Relaxed structures from a DFT study of Sn on Te's site in Te (P3121)

They can include metastable forms and reference structures, such as a clean host or a free molecule. Learned potentials proposed many of the starting structures, and made any amorphous part.

A periodic cell (SnTe53, charge -2), relaxed in r2SCAN+rVV10:
54
Lattice="-13.4167 0 0 -6.7084 -11.6192 0 -6.7084 3.8731 11.8911" pbc="T T T"
Te -14.017 -8.773 0.009
Te -9.526 -8.784 0.03
Te -7.305 -4.968 0.018
Te -5.008 -1.05 0.026
Te -13.974 -1.111 0.079
Te -18.538 -9.136 0.263
Te -10 -3.783 1.924
Te -16.742 -7.802 2.033
Te -12.237 -7.703 1.99
Te -7.785 -7.706 2.044
Te -14.494 -3.896 1.957
Te -5.52 -3.891 1.991
Sn -12.04 0.01 1.989
Te -7.719 0.018 1.98
Te -3.166 0.021 2.002
Te -11.77 -2.491 3.681
Te -13.986 -6.66 3.945
Te -16.198 -2.859 3.943
Te -7.27 -2.842 3.943
Te -13.965 1.084 3.914
Te -9.48 1.05 3.935
Te -4.997 1.051 3.932
Te -18.49 -6.748 3.984
Te -9.597 -6.611 3.99
Te -11.807 -4.832 5.932
Te -9.589 -1.104 5.913
Te -14.01 -1 5.929
Te -18.546 -8.867 5.964
Te -14.02 -8.814 5.957
Te -9.629 -8.725 5.99
Te -20.738 -4.93 5.967
Te -16.196 -4.92 5.983
Te -18.463 -1.026 5.957
Te -16.7 -7.758 7.935
Te -21.246 -7.686 7.94
Te -18.925 -3.852 7.935
Te -14.332 -3.874 7.95
Te -10.1 -3.849 7.929
Te -16.681 0.047 7.935
Te -12.246 0.047 7.926
Te -7.819 -0.037 7.931
Te -12.246 -7.775 7.955
Te -13.987 -6.782 9.941
Te -18.434 -6.723 9.895
Te -22.984 -6.642 9.917
Te -11.814 -2.914 9.921
Te -20.697 -2.809 9.877
Te -16.163 -2.85 9.874
Te -9.596 0.96 9.869
Te -18.498 1.111 9.872
Te -13.997 1.058 9.887
Te -9.639 -1.148 11.839
Te -18.488 -1.011 11.863
Te -16.227 2.815 11.886

A periodic cell (SnTe53), relaxed in r2SCAN+rVV10:
54
Lattice="-13.4167 0 0 -6.7084 -11.6192 0 -6.7084 3.8731 11.8911" pbc="T T T"
Te -14.019 -8.768 0.018
Te -9.541 -8.787 0.015
Te -7.322 -4.994 0.016
Te -13.941 -1.091 0.026
Te -5.073 -1.066 0.009
Te -9.556 -1.038 0.056
Te -18.54 -9.061 0.26
Te -9.988 -3.812 1.926
Te -12.257 -7.695 1.991
Te -7.793 -7.694 2.029
Te -14.501 -3.906 1.962
Te -5.528 -3.904 1.98
Sn -12.085 0.005 1.952
Te -7.703 0.012 1.996
Te -3.296 0 1.979
Te -16.708 -7.781 2.052
Te -11.765 -2.547 3.704
Te -14.006 -6.633 3.945
Te -16.217 -2.85 3.933
Te -7.278 -2.861 3.942
Te -9.48 1.037 3.923
Te -5.051 1.041 3.945
Te -18.476 -6.706 3.978
Te -9.578 -6.599 3.967
Te -13.898 1.123 3.982
Te -14.038 -8.798 5.947
Te -9.578 -8.757 5.949
Te -11.801 -4.833 5.939
Te -9.577 -1.12 5.922
Te -13.993 -0.982 5.927
Te -18.512 -8.826 5.978
Te -20.737 -4.946 5.966
Te -16.212 -4.905 5.976
Te -5.096 -1.07 5.955
Te -12.267 -7.778 7.903
Te -21.22 -7.704 7.947
Te -18.933 -3.855 7.936
Te -14.362 -3.852 7.94
Te -10.079 -3.869 7.928
Te -7.82 -0.052 7.929
Te -16.723 0.021 7.908
Te -12.256 0.043 7.947
Te -16.704 -7.734 7.952
Te -18.461 -6.702 9.888
Te -13.935 -6.728 9.947
Te -22.945 -6.64 9.92
Te -11.777 -2.903 9.908
Te -20.703 -2.801 9.885
Te -16.183 -2.838 9.87
Te -14.022 1.029 9.918
Te -9.577 0.95 9.882
Te -18.504 1.082 9.887
Te -9.631 -1.177 11.867
Te -18.502 -1.033 11.872

A periodic cell (SnTe53, charge -1, net moment 1 μB), relaxed in r2SCAN+rVV10:
54
Lattice="-13.4167 0 0 -6.7084 -11.6192 0 -6.7084 3.8731 11.8911" pbc="T T T"
Te -14.014 -8.766 0.013
Te -9.528 -8.781 0.024
Te -7.313 -4.979 0.021
Te -5.029 -1.053 0.021
Te -9.534 -1.047 0.025
Te -13.952 -1.107 0.057
Te -18.546 -9.105 0.259
Te -9.992 -3.799 1.931
Te -16.733 -7.796 2.039
Te -12.242 -7.699 1.99
Te -7.782 -7.695 2.036
Te -14.499 -3.909 1.955
Te -5.521 -3.897 1.986
Sn -12.059 0.006 1.968
Te -7.709 0.017 1.986
Te -3.225 0.017 1.993
Te -11.772 -2.535 3.7
Te -13.998 -6.652 3.939
Te -16.206 -2.86 3.935
Te -7.267 -2.845 3.942
Te -9.479 1.039 3.927
Te -5.022 1.049 3.937
Te -18.483 -6.731 3.98
Te -9.579 -6.599 3.973
Te -13.923 1.099 3.952
Te -14.027 -8.807 5.946
Te -11.802 -4.839 5.937
Te -9.583 -1.114 5.918
Te -14 -0.992 5.935
Te -18.525 -8.85 5.972
Te -9.6 -8.736 5.967
Te -20.731 -4.926 5.966
Te -16.202 -4.914 5.976
Te -18.478 -1.042 5.955
Te -12.262 -7.779 7.928
Te -21.236 -7.69 7.942
Te -16.7 -7.743 7.942
Te -14.348 -3.861 7.946
Te -10.094 -3.86 7.932
Te -18.921 -3.85 7.935
Te -16.698 0.041 7.924
Te -12.25 0.047 7.94
Te -7.821 -0.043 7.925
Te -13.962 -6.761 9.944
Te -18.443 -6.71 9.893
Te -22.968 -6.64 9.916
Te -11.801 -2.908 9.915
Te -20.695 -2.803 9.878
Te -16.169 -2.842 9.873
Te -14.005 1.047 9.906
Te -9.585 0.955 9.875
Te -18.5 1.096 9.882
Te -9.637 -1.163 11.85
Te -18.488 -1.024 11.869

A periodic cell (SnTe53), relaxed in r2SCAN+rVV10 with forces of up to 0.11 eV/Å left:
54
Lattice="-13.4167 0 0 -6.7084 -11.6192 0 -6.7084 3.8731 11.8911" pbc="T T T"
Te -14.024 -8.758 0.005
Te -9.531 -8.781 0.006
Te -7.311 -4.982 0.016
Te -5.067 -1.051 0.004
Te -13.921 -1.104 0.063
Te -9.537 -1.073 0.069
Te -18.508 -9.066 0.247
Te -14.526 -3.897 1.95
Sn -12.063 0.105 1.933
Te -16.7 -7.769 2.048
Te -12.252 -7.693 1.977
Te -7.757 -7.708 2.006
Te -5.517 -3.901 1.976
Te -9.978 -3.833 1.954
Te -7.685 0.007 1.996
Te -3.285 0.014 1.976
Te -11.756 -2.649 3.787
Te -14.005 -6.638 3.937
Te -9.534 -6.623 3.93
Te -7.267 -2.858 3.939
Te -16.226 -2.849 3.933
Te -9.473 1.001 3.93
Te -5.048 1.053 3.934
Te -18.476 -6.724 3.969
Te -13.897 1.042 4.006
Te -14.044 -8.789 5.923
Te -9.565 -8.762 5.945
Te -11.788 -4.857 5.943
Te -9.56 -1.133 5.945
Te -18.52 -8.848 5.971
Te -20.738 -4.943 5.959
Te -16.225 -4.905 5.972
Te -5.094 -1.052 5.954
Te -13.996 -1.039 5.971
Te -12.262 -7.751 7.888
Te -21.205 -7.704 7.935
Te -16.715 -7.718 7.942
Te -10.074 -3.857 7.948
Te -18.94 -3.842 7.926
Te -16.715 0.039 7.911
Te -7.807 -0.012 7.93
Te -14.384 -3.832 7.965
Te -12.242 0.063 7.953
Te -22.935 -6.675 9.924
Te -18.466 -6.685 9.878
Te -11.811 -2.875 9.902
Te -20.708 -2.787 9.874
Te -16.198 -2.817 9.878
Te -9.582 0.987 9.874
Te -18.493 1.083 9.897
Te -14.016 1.058 9.906
Te -13.928 -6.761 9.959
Te -9.657 -1.157 11.832
Te -18.502 -1.036 11.88

A periodic cell (SnTe53), relaxed in r2SCAN+rVV10:
54
Lattice="-13.4167 0 0 -6.7084 -11.6192 0 -6.7084 3.8731 11.8911" pbc="T T T"
Te -14.03 -8.769 0.004
Te -9.536 -8.793 0.011
Te -7.302 -4.957 0.012
Te -11.798 -4.921 0
Te -5.06 -1.047 0.007
Te -13.928 -1.092 0.082
Te -9.546 -1.085 0.074
Te -18.472 -8.952 0.154
Sn -12.051 0.272 1.852
Te -16.688 -7.734 2.037
Te -12.245 -7.711 1.978
Te -7.748 -7.725 1.999
Te -14.522 -3.867 1.955
Te -9.982 -3.858 1.976
Te -5.509 -3.884 1.979
Te -7.687 0.001 1.999
Te -3.27 0.016 1.986
Te -14 -6.661 3.938
Te -9.521 -6.661 3.921
Te -7.268 -2.855 3.94
Te -16.234 -2.834 3.939
Te -11.761 -2.776 3.87
Te -9.487 0.98 3.928
Te -5.045 1.049 3.938
Te -18.474 -6.723 3.963
Te -13.893 0.959 4.01
Te -14.053 -8.795 5.92
Te -9.565 -8.778 5.949
Te -18.526 -8.856 5.958
Te -20.737 -4.94 5.957
Te -16.241 -4.914 5.967
Te -11.796 -4.915 5.954
Te -14.002 -1.083 6.001
Te -9.565 -1.135 5.963
Te -18.504 -1.049 5.964
Te -21.2 -7.721 7.926
Te -16.724 -7.714 7.931
Te -12.258 -7.742 7.893
Te -18.945 -3.847 7.93
Te -16.708 0.041 7.926
Te -7.8 0.012 7.929
Te -14.426 -3.841 7.968
Te -10.054 -3.848 7.953
Te -12.229 0.066 7.956
Te -22.938 -6.709 9.915
Te -18.467 -6.686 9.881
Te -20.712 -2.794 9.877
Te -16.216 -2.82 9.888
Te -11.823 -2.821 9.869
Te -9.587 1.022 9.864
Te -18.491 1.071 9.906
Te -14.014 1.08 9.9
Te -13.949 -6.768 9.954
Te -9.642 -1.104 11.832

A periodic cell (SnTe116), relaxed in r2SCAN+rVV10:
117
Lattice="11.1806 11.6192 5.9455 -11.1806 11.6192 -5.9455 -6.7084 11.6192 11.8911" pbc="T T T"
Sn -9.764 11.507 -3.906
Te -5.062 8.795 -1.984
Te -7.271 12.702 -2.014
Te -9.543 16.534 -1.967
Te -5.057 16.54 -1.987
Te -5.058 6.727 0.006
Te -0.581 6.71 0.02
Te -7.321 10.598 -0.011
Te -2.811 10.595 0.004
Te -9.569 14.434 -0.011
Te -5.048 14.464 -0.002
Te -0.578 14.474 0.031
Te -11.764 18.33 -0.001
Te -7.289 18.311 0.018
Te -2.843 18.311 0.02
Te -0.537 22.252 0.003
Te 3.462 19.409 1.911
Te -1.055 3.886 2.007
Te 3.433 3.869 2
Te 1.232 7.722 1.983
Te -3.285 7.77 1.99
Te -5.541 11.611 1.986
Te -1.016 11.618 1.982
Te 3.444 11.608 1.997
Te -12.278 15.508 2.001
Te -7.753 15.459 1.976
Te -3.267 15.496 1.993
Te 1.211 15.5 2.011
Te -5.502 19.341 2.004
Te -14.498 19.396 1.997
Te -9.964 19.351 1.976
Te -1.042 19.376 1.969
Te -3.206 23.236 1.981
Te 1.691 20.674 3.729
Te -2.812 20.412 3.95
Te -0.527 24.336 3.927
Te -2.865 4.929 3.994
Te -5.078 8.818 3.957
Te -0.556 8.774 3.956
Te 3.887 8.768 3.979
Te 6.126 12.649 3.984
Te -7.315 12.652 3.972
Te -2.805 12.652 3.958
Te 1.656 12.658 3.971
Te -9.52 16.518 3.955
Te -5.066 16.519 3.964
Te -0.578 16.543 3.99
Te 3.843 16.565 4.004
Te -11.742 20.393 3.958
Te -7.285 20.37 3.986
Te -5.03 24.262 3.958
Te -2.807 10.578 5.948
Te -5.092 14.431 5.937
Te -11.742 18.325 5.949
Te -2.808 18.332 5.94
Te -13.958 22.224 5.942
Te -0.548 22.269 5.907
Te 1.659 10.574 5.963
Te 6.156 10.574 5.97
Te -0.597 14.44 5.961
Te -9.545 14.462 5.961
Te 3.876 14.465 5.959
Te 8.356 14.465 5.964
Te -7.301 18.294 5.98
Te 1.577 18.375 5.977
Te -9.512 22.232 5.953
Te -5.021 22.209 5.954
Te -7.291 26.103 5.957
Te -2.903 26.117 5.989
Te -5.531 11.596 7.927
Te -1.033 11.611 7.929
Te 3.449 11.596 7.938
Te -7.744 15.468 7.938
Te -3.32 15.484 7.925
Te 1.189 15.467 7.925
Te 5.664 15.496 7.939
Te 3.356 19.346 7.909
Te -9.976 19.365 7.936
Te -0.986 19.355 7.892
Te -3.242 23.241 7.927
Te -12.167 23.258 7.922
Te -7.728 23.251 7.932
Te 1.186 23.258 7.927
Te -9.967 27.13 7.92
Te -5.507 27.117 7.937
Te -5.501 19.284 7.987
Te -7.293 12.669 9.907
Te -2.817 12.682 9.905
Te 1.652 12.68 9.896
Te -9.533 16.529 9.917
Te -5.078 16.487 9.901
Te -0.597 16.524 9.888
Te 3.874 16.555 9.901
Te -7.293 20.397 9.932
Te -2.793 20.382 9.895
Te 1.605 20.416 9.907
Te -9.511 24.292 9.908
Te -5.043 24.275 9.912
Te -0.599 24.302 9.921
Te -7.308 28.157 9.923
Te -2.86 28.196 9.934
Te -5.125 32.083 9.919
Te -0.566 14.461 11.89
Te -2.791 18.328 11.892
Te 1.606 18.319 11.884
Te 6.098 18.369 11.903
Te -5.042 22.204 11.904
Te -0.597 22.218 11.9
Te 3.86 22.182 11.903
Te -2.832 26.102 11.916
Te -5.076 29.985 11.88
Te -5.076 14.378 11.989
Te 3.378 19.347 13.881
Te -1.014 19.357 13.893
Te 1.192 23.235 13.887
Te -1.072 27.132 13.911
Te 1.59 20.369 15.857

A periodic cell (SnTe116, charge -1, net moment 1 μB), relaxed in r2SCAN+rVV10:
117
Lattice="11.1806 11.6192 5.9455 -11.1806 11.6192 -5.9455 -6.7084 11.6192 11.8911" pbc="T T T"
Sn -9.785 11.585 -3.951
Te -7.754 15.428 -3.906
Te -5.066 8.78 -1.982
Te -7.259 12.682 -1.99
Te -9.559 16.496 -1.953
Te -5.076 16.518 -1.98
Te -5.067 6.709 0.004
Te -0.592 6.696 0.005
Te -7.319 10.573 -0.009
Te -2.824 10.576 0.01
Te -9.58 14.403 0.002
Te -5.063 14.44 0.007
Te -0.596 14.454 0.019
Te -11.774 18.328 0.01
Te -7.299 18.305 0.009
Te -2.858 18.297 0.004
Te -0.561 22.194 0.026
Te 3.436 19.407 1.923
Te -1.054 3.856 2.012
Te -3.287 7.744 1.983
Te 1.201 7.715 1.978
Te -5.535 11.595 1.988
Te -1.045 11.606 1.991
Te 3.424 11.6 1.994
Te -7.774 15.446 1.983
Te -12.276 15.487 2
Te -3.277 15.469 1.992
Te 1.183 15.492 1.997
Te -9.972 19.349 1.977
Te -5.51 19.338 1.987
Te -14.499 19.382 1.998
Te -1.053 19.369 1.965
Te -3.2 23.222 1.986
Te 1.672 20.688 3.734
Te -0.555 24.312 3.929
Te -2.865 4.925 3.988
Te -5.076 8.797 3.956
Te -0.588 8.764 3.961
Te 3.871 8.754 3.968
Te -7.313 12.636 3.972
Te 6.121 12.645 3.978
Te -2.829 12.66 3.965
Te 1.638 12.661 3.967
Te -9.53 16.506 3.968
Te -5.074 16.511 3.958
Te -0.589 16.544 3.978
Te 3.829 16.573 3.991
Te -11.763 20.402 3.956
Te -7.295 20.394 3.965
Te -2.827 20.4 3.952
Te -5.034 24.249 3.954
Te -2.828 10.586 5.949
Te 1.658 10.581 5.948
Te -5.089 14.443 5.946
Te -11.754 18.328 5.95
Te -2.825 18.313 5.941
Te 1.579 18.391 5.941
Te -13.959 22.176 5.95
Te -9.519 22.223 5.941
Te -0.565 22.245 5.906
Te -7.313 10.561 5.953
Te 6.146 10.584 5.967
Te -9.52 14.462 5.972
Te -0.598 14.454 5.958
Te 3.869 14.479 5.953
Te 8.363 14.451 5.963
Te -7.288 18.329 5.964
Te -5.051 22.189 5.957
Te -7.296 26.086 5.951
Te -2.909 26.117 5.987
Te -5.532 11.594 7.939
Te -1.055 11.619 7.928
Te 3.442 11.613 7.924
Te 1.182 15.468 7.929
Te 5.663 15.491 7.933
Te -5.501 19.348 7.949
Te -1.011 19.333 7.9
Te 3.36 19.336 7.891
Te -9.975 19.355 7.932
Te -12.173 23.231 7.927
Te -7.739 23.24 7.929
Te -3.26 23.222 7.927
Te 1.18 23.231 7.929
Te -9.988 27.105 7.928
Te -5.508 27.099 7.932
Te -7.714 15.491 7.951
Te -3.337 15.497 7.952
Te -7.294 12.625 9.938
Te -2.847 12.657 9.926
Te 1.638 12.685 9.889
Te -9.528 16.522 9.921
Te -5.118 16.466 9.9
Te -0.618 16.513 9.896
Te 3.865 16.54 9.903
Te -7.297 20.397 9.914
Te -2.817 20.363 9.895
Te 1.602 20.388 9.903
Te -9.525 24.27 9.915
Te -5.056 24.255 9.914
Te -0.605 24.272 9.921
Te -7.321 28.134 9.916
Te -2.861 28.174 9.93
Te -5.131 32.064 9.922
Te -0.593 14.451 11.895
Te -2.863 18.286 11.868
Te 1.602 18.297 11.876
Te 6.106 18.354 11.899
Te -5.063 22.194 11.903
Te -0.593 22.2 11.904
Te -2.83 26.096 11.915
Te -5.095 29.971 11.879
Te -5.061 14.185 12.12
Te -1.065 19.315 13.869
Te 3.364 19.328 13.875
Te 1.194 23.219 13.891
Te -1.068 27.13 13.901
Te 1.557 20.337 15.838

A periodic cell (SnTe116, charge -2), relaxed in r2SCAN+rVV10:
117
Lattice="11.1806 11.6192 5.9455 -11.1806 11.6192 -5.9455 -6.7084 11.6192 11.8911" pbc="T T T"
Sn -9.784 11.616 -3.97
Te -7.766 15.402 -3.901
Te -5.066 8.771 -1.983
Te -7.255 12.661 -1.975
Te -5.07 16.509 -1.976
Te -9.556 16.476 -1.949
Te -5.077 6.711 0.004
Te -0.583 6.678 -0.008
Te -7.334 10.554 -0.022
Te -2.831 10.573 0.011
Te -9.589 14.395 0.006
Te -5.063 14.436 0.009
Te -0.595 14.458 0.013
Te -11.773 18.324 0.005
Te -7.303 18.319 0.001
Te -2.857 18.309 -0.002
Te -0.553 22.176 0.038
Te 3.415 19.434 1.921
Te -1.046 3.846 2.012
Te -3.283 7.737 1.979
Te 1.193 7.712 1.975
Te -5.554 11.585 1.98
Te -1.055 11.613 1.989
Te 3.416 11.61 1.987
Te -7.782 15.447 1.981
Te -12.284 15.492 1.997
Te -3.284 15.486 1.994
Te 1.179 15.504 1.997
Te -14.5 19.389 1.996
Te -9.986 19.355 1.979
Te -5.517 19.364 1.973
Te -1.051 19.382 1.965
Te -3.192 23.229 1.99
Te 1.647 20.737 3.692
Te -0.547 24.28 3.929
Te -2.858 4.915 3.985
Te -5.07 8.786 3.955
Te -0.586 8.759 3.964
Te 3.875 8.751 3.953
Te -7.322 12.626 3.972
Te 6.121 12.644 3.975
Te -2.837 12.654 3.967
Te 1.639 12.657 3.969
Te -9.533 16.496 3.972
Te -5.081 16.521 3.962
Te -0.592 16.546 3.982
Te 3.798 16.598 4.013
Te -11.768 20.4 3.963
Te -7.309 20.412 3.953
Te -2.828 20.374 3.962
Te -5.026 24.245 3.961
Te -2.831 10.586 5.947
Te 1.658 10.59 5.948
Te -5.086 14.461 5.947
Te 3.86 14.489 5.949
Te -11.756 18.328 5.949
Te -2.838 18.292 5.947
Te 1.582 18.388 5.916
Te -13.964 22.175 5.941
Te -9.527 22.226 5.932
Te -0.583 22.213 5.903
Te -7.3 26.088 5.946
Te 6.156 10.59 5.962
Te -0.598 14.446 5.959
Te -9.508 14.473 5.981
Te 8.362 14.453 5.96
Te -7.292 18.358 5.954
Te -5.066 22.178 5.956
Te -2.916 26.118 5.985
Te -5.537 11.609 7.937
Te -1.07 11.628 7.929
Te 3.436 11.639 7.918
Te 1.175 15.439 7.941
Te 5.649 15.502 7.929
Te -1.004 19.296 7.891
Te 3.352 19.339 7.882
Te -9.979 19.362 7.927
Te -5.503 19.409 7.916
Te -12.185 23.218 7.929
Te -7.747 23.24 7.922
Te -3.265 23.212 7.925
Te 1.161 23.217 7.925
Te -9.999 27.09 7.93
Te -5.513 27.112 7.927
Te -7.692 15.521 7.963
Te -3.35 15.494 7.973
Te -2.86 12.659 9.926
Te 1.629 12.694 9.883
Te -5.129 16.445 9.933
Te -9.522 16.523 9.921
Te -0.618 16.491 9.901
Te 3.863 16.537 9.903
Te -2.811 20.333 9.885
Te -7.291 20.395 9.899
Te 1.605 20.365 9.901
Te -5.052 24.246 9.911
Te -9.531 24.26 9.914
Te -0.609 24.255 9.925
Te -7.322 28.132 9.913
Te -2.857 28.173 9.931
Te -5.13 32.068 9.919
Te -7.289 12.615 9.952
Te -2.908 18.254 11.841
Te -0.61 14.433 11.897
Te 1.595 18.285 11.872
Te 6.103 18.356 11.899
Te -5.066 22.191 11.894
Te -0.601 22.19 11.904
Te 3.865 22.178 11.896
Te -2.834 26.106 11.916
Te -5.097 29.984 11.872
Te -5.061 14.121 12.145
Te -1.092 19.298 13.845
Te 3.352 19.331 13.871
Te 1.19 23.221 13.89
Te -1.093 27.153 13.909
Te 1.538 20.322 15.822

A periodic cell (SnTe53), relaxed in r2SCAN+rVV10:
54
Lattice="-13.4167 0 0 -6.7084 -11.6192 0 -6.7084 3.8731 11.8911" pbc="T T T"
Te -9.552 -8.785 0.007
Te -7.304 -4.927 0.002
Te -5.053 -1.033 0.001
Te -18.452 -8.839 0.076
Te -9.561 -1.076 0.074
Te -13.934 -1.05 0.075
Sn -12.04 0.387 1.779
Te -16.681 -7.694 2.021
Te -12.244 -7.712 1.973
Te -7.76 -7.722 1.987
Te -9.999 -3.864 1.984
Te -5.512 -3.864 1.977
Te -14.521 -3.838 1.954
Te -7.69 0.006 1.994
Te -3.256 0.028 1.984
Te -18.482 -6.712 3.947
Te -14.002 -6.673 3.936
Te -9.525 -6.68 3.92
Te -7.277 -2.85 3.938
Te -16.247 -2.819 3.933
Te -11.77 -2.832 3.908
Te -9.499 0.976 3.917
Te -5.044 1.049 3.931
Te -13.883 0.918 3.985
Te -18.539 -8.854 5.934
Te -14.062 -8.802 5.916
Te -9.582 -8.787 5.95
Te -16.274 -4.915 5.955
Te -11.813 -4.946 5.951
Te -7.335 -4.937 5.954
Te -14.015 -1.095 5.997
Te -9.577 -1.123 5.968
Te -5.094 -1.044 5.961
Te -21.208 -7.73 7.916
Te -16.74 -7.706 7.913
Te -12.259 -7.738 7.894
Te -18.96 -3.842 7.925
Te -10.059 -3.832 7.944
Te -16.722 0.046 7.928
Te -7.809 0.03 7.927
Te -12.235 0.074 7.948
Te -14.478 -3.841 7.955
Te -11.837 -2.763 9.835
Te -22.942 -6.716 9.904
Te -18.471 -6.677 9.872
Te -13.963 -6.749 9.935
Te -20.724 -2.791 9.872
Te -16.243 -2.806 9.886
Te -18.503 1.082 9.902
Te -14.024 1.097 9.895
Te -9.598 1.062 9.853
Te -9.63 -1.051 11.834
Te -20.743 -4.893 11.889
Te -18.519 -1.041 11.889

A periodic cell (SnTe53), relaxed in HSE06:
54
Lattice="-13.4167 0 0 -6.7084 -11.6192 0 -6.7084 3.8731 11.8911" pbc="T T T"
Te -9.518 -8.751 0.016
Te -14.004 -8.735 0.02
Te -7.304 -4.959 0.018
Te -5.057 -1.035 0.013
Te -9.542 -0.995 0.061
Te -18.53 -9.056 0.276
Te -10.022 -3.791 1.911
Sn -12.11 0 1.945
Te -12.283 -7.694 1.991
Te -7.83 -7.685 2.022
Te -14.542 -3.919 1.954
Te -5.564 -3.909 1.986
Te -7.742 0.005 1.996
Te -3.329 0.002 1.977
Te -16.754 -7.803 2.065
Te -11.756 -2.558 3.7
Te -14.002 -6.672 3.941
Te -16.205 -2.885 3.935
Te -7.264 -2.889 3.947
Te -9.475 0.996 3.932
Te -5.046 1.012 3.938
Te -18.465 -6.743 3.989
Te -9.569 -6.626 3.967
Te -13.862 1.114 4.001
Te -14.018 -8.756 5.939
Te -9.557 -8.728 5.942
Te -11.781 -4.788 5.943
Te -9.558 -1.097 5.93
Te -5.07 -1.033 5.949
Te -13.968 -0.943 5.927
Te -18.482 -8.788 5.989
Te -20.71 -4.911 5.966
Te -16.185 -4.878 5.975
Te -12.291 -7.771 7.897
Te -21.257 -7.709 7.943
Te -18.961 -3.854 7.932
Te -14.39 -3.85 7.936
Te -10.109 -3.867 7.93
Te -16.752 0.024 7.902
Te -7.855 -0.047 7.92
Te -16.732 -7.741 7.961
Te -12.293 0.041 7.955
Te -13.918 -6.767 9.933
Te -22.94 -6.671 9.917
Te -18.451 -6.726 9.898
Te -16.164 -2.865 9.875
Te -11.761 -2.942 9.909
Te -20.69 -2.838 9.881
Te -9.562 0.921 9.89
Te -18.481 1.048 9.881
Te -14.015 0.996 9.928
Te -9.616 -1.151 11.875
Te -18.478 -1.004 11.866
Te -20.633 2.794 11.879

A periodic cell (SnTe53, charge -1, net moment 1 μB), relaxed in HSE06:
54
Lattice="-13.4167 0 0 -6.7084 -11.6192 0 -6.7084 3.8731 11.8911" pbc="T T T"
Te -13.997 -8.739 0.011
Te -9.507 -8.747 0.023
Te -7.294 -4.939 0.022
Te -13.939 -1.093 0.02
Te -9.517 -1.005 0.026
Te -5.015 -1.022 0.022
Te -18.53 -9.107 0.277
Te -14.54 -3.919 1.948
Te -10.03 -3.776 1.917
Te -12.275 -7.696 1.985
Te -7.818 -7.689 2.032
Te -5.554 -3.899 1.992
Sn -12.084 0.003 1.965
Te -7.75 0.01 1.987
Te -3.261 0.014 1.99
Te -16.774 -7.82 2.051
Te -11.763 -2.537 3.696
Te -13.99 -6.691 3.942
Te -16.19 -2.892 3.939
Te -7.256 -2.874 3.947
Te -9.47 0.999 3.939
Te -5.011 1.023 3.933
Te -18.469 -6.766 3.99
Te -9.57 -6.621 3.97
Te -13.904 1.083 3.979
Te -14.009 -8.77 5.948
Te -11.78 -4.793 5.94
Te -9.566 -1.091 5.927
Te -13.976 -0.96 5.934
Te -18.5 -8.815 5.982
Te -9.577 -8.698 5.962
Te -20.704 -4.896 5.965
Te -16.173 -4.885 5.977
Te -18.456 -1.008 5.95
Te -16.732 -7.751 7.945
Te -12.29 -7.771 7.926
Te -21.268 -7.692 7.942
Te -14.373 -3.86 7.942
Te -10.12 -3.861 7.932
Te -18.951 -3.85 7.931
Te -16.731 0.045 7.916
Te -12.287 0.046 7.936
Te -7.855 -0.044 7.918
Te -13.947 -6.795 9.935
Te -22.961 -6.668 9.912
Te -18.428 -6.736 9.899
Te -11.78 -2.951 9.915
Te -16.15 -2.867 9.878
Te -20.677 -2.836 9.88
Te -9.573 0.919 9.875
Te -13.992 1.012 9.909
Te -18.479 1.063 9.876
Te -9.622 -1.142 11.857
Te -18.468 -0.989 11.865

A periodic cell (SnTe53, charge -2), relaxed in HSE06:
54
Lattice="-13.4167 0 0 -6.7084 -11.6192 0 -6.7084 3.8731 11.8911" pbc="T T T"
Te -14 -8.745 0.009
Te -9.502 -8.749 0.029
Te -7.288 -4.929 0.02
Te -13.974 -1.095 0.044
Te -4.987 -1.018 0.03
Te -18.516 -9.148 0.282
Te -14.533 -3.907 1.947
Te -10.039 -3.762 1.911
Te -16.784 -7.828 2.047
Te -12.271 -7.699 1.985
Te -7.821 -7.701 2.044
Te -5.555 -3.892 1.994
Sn -12.071 0.007 1.991
Te -7.763 0.013 1.979
Te -3.196 0.018 2
Te -11.755 -2.484 3.675
Te -13.98 -6.702 3.947
Te -16.179 -2.894 3.944
Te -7.26 -2.868 3.948
Te -9.466 1.009 3.946
Te -4.978 1.023 3.93
Te -13.966 1.065 3.95
Te -18.474 -6.781 3.992
Te -9.581 -6.626 3.987
Te -11.788 -4.788 5.933
Te -9.574 -1.08 5.925
Te -13.991 -0.974 5.932
Te -18.523 -8.837 5.97
Te -13.997 -8.783 5.956
Te -9.607 -8.679 5.985
Te -20.71 -4.894 5.966
Te -16.163 -4.89 5.981
Te -18.437 -0.993 5.95
Te -16.735 -7.764 7.932
Te -21.277 -7.68 7.939
Te -18.952 -3.854 7.931
Te -14.355 -3.872 7.946
Te -10.127 -3.848 7.926
Te -12.285 0.047 7.918
Te -7.853 -0.041 7.922
Te -16.72 0.054 7.928
Te -12.29 -7.775 7.955
Te -18.416 -6.752 9.901
Te -13.974 -6.81 9.94
Te -22.977 -6.667 9.909
Te -11.793 -2.96 9.924
Te -16.14 -2.875 9.878
Te -20.679 -2.84 9.878
Te -9.582 0.92 9.867
Te -13.978 1.022 9.889
Te -18.483 1.08 9.868
Te -9.626 -1.129 11.849
Te -18.466 -0.974 11.857
Te -16.203 2.857 11.88
